Relaxed structures: CoFe

The outermost plane of Fe on both faces of a (110) film of CoFe was replaced by Al, Mo or Pt. The film has 10 atoms in its cell. They relaxed, at the in-plane lattice that an earlier step gave it.

A (110) film of CoFe, about 10 Å thick, with Mo for the outermost Fe, spin-polarized, relaxed in PBEsol:
10
Lattice="2.7971 0 0 0 3.9558 0 0 0 20.9805" pbc="T T F"
Mo 0 1.978 6.309
Co 1.399 0 6.611
Fe 0 0 8.533
Co 1.399 1.978 8.464
Co 1.399 0 10.49
Fe 0 1.978 10.49
Fe 0 0 12.447
Co 1.399 1.978 12.517
Co 1.399 0 14.369
Mo 0 1.978 14.671

A (110) film of CoFe, about 10 Å thick, with Pt for the outermost Fe, spin-polarized, relaxed in PBEsol:
10
Lattice="2.7971 0 0 0 3.9558 0 0 0 20.9805" pbc="T T F"
Pt 0 1.978 6.344
Co 1.399 0 6.61
Fe 0 0 8.493
Co 1.399 1.978 8.544
Co 1.399 0 10.49
Fe 0 1.978 10.49
Co 1.399 1.978 12.436
Fe 0 0 12.487
Co 1.399 0 14.371
Pt 0 1.978 14.636
